Ru3Ge (Fm-3m)

This crystal was derived from Fe3Ge (Fm-3m) by replacing Fe by Ru.

VASP relaxed the cell in PBEsol, with PBE PAW potentials (Ge_d, Ru_pv), a 520 eV cutoff, Gaussian smearing of 0.1 eV. That geometry also served for LDA+SOC (VASP). A copy was also relaxed with the machine-learned potential MACE-MPA-0.

Computing times, on virtual CPUs of a shared AMD EPYC server
Method | k-points | One run
PBEsol (VASP) | 11×11×11 | not given
LDA+SOC (VASP) | 11×11×11 | not given
SCAN+rVV10 (VASP) | 11×11×11 | not given
r2SCAN (VASP) | 11×11×11 | not given
RPA@PBEsol (VASP) | n/a | not given
MACE-MPA-0 | n/a | 1.7 s on 1 CPU
PBEsol+DMFT (w2dynamics) | 18×18×18 | 14 min on 8 CPUs
One run is the wall time to compute the 4-atom cell from scratch, at fixed geometry with those k-points, plus any analysis of its bands, orbitals and charges, which differs between methods. The RPA's time for a cell covers about twenty starts of its program, on the primitive cell and several k-meshes, which count as one run. DMFT's k-points and times are for primitive cells, which can have fewer atoms, and one run covers its bands and all the iterations of its loop.

A machine-learned potential finds that this structure, once disturbed, distorts and gains at least 168 meV per atom. PBEsol: This metal's shear constants change too much with the k-mesh or smearing to give. The density of states is a broadened average over interpolated bands, and can be 20% or more from the value at the Fermi level itself. Bulk Ru3Ge was computed with parallel spins. At its relaxed geometry under PBEsol, the lower of two antiparallel starts ends about 30 meV per magnetic atom higher, and no other order was tried.

The crystal is cubic (Fm-3m). Its primitive cell in fractional coordinates:
a, b, c = 4.264, 4.264, 4.264 Å; α, β, γ = 60°, 60°, 60°
Ru 0 0 0
Ru 0.25 0.25 0.25
Ru 0.75 0.75 0.75
Ge 0.5 0.5 0.5

Method | Formation energy (eV/atom) | Spin moment per atom (μB) | Volume per atom (Å³) | Density of states at E_F (states/eV per atom)
PBEsol | 0.193 | 0.37 | 13.70 | 1.39
LDA+SOC | n/a | 0.22 | n/a | 1.65
MACE-MPA-0 | 0.187 | n/a | 14.09 | n/a

It has no band gap in PBEsol, and the states at the Fermi level are mainly Ru d. r2SCAN in the program VASP disagrees on the spin moment per atom, giving 0.78 μB. SCAN+rVV10 in the program VASP disagrees on the spin moment per atom, giving 0.71 μB. Dynamical mean-field theory (PBEsol+DMFT in w2dynamics; U = 4.7 eV and J = 0.62 eV on Ru d) describes the paramagnet at 600 K. Such results depend on U and J. The paramagnet is a Fermi liquid. It has a mass enhancement of 1.5 and no large unscreened d moment.

At 0 K, PBEsol finds it unstable against strain, though r2SCAN in the program VASP finds no imaginary vibration at the zone centre. In PBEsol it is unstable against its elements. The RPA's numerical error is about 5 meV per atom in a crystal with a clear gap and 15 in one without (40 in a magnetic metal), or at times three times that, so it doesn't resolve smaller differences. In RPA@PBEsol (VASP), at the PBEsol geometry and so with some strain energy, this crystal's formation energy from the elements is 0.164 eV/atom.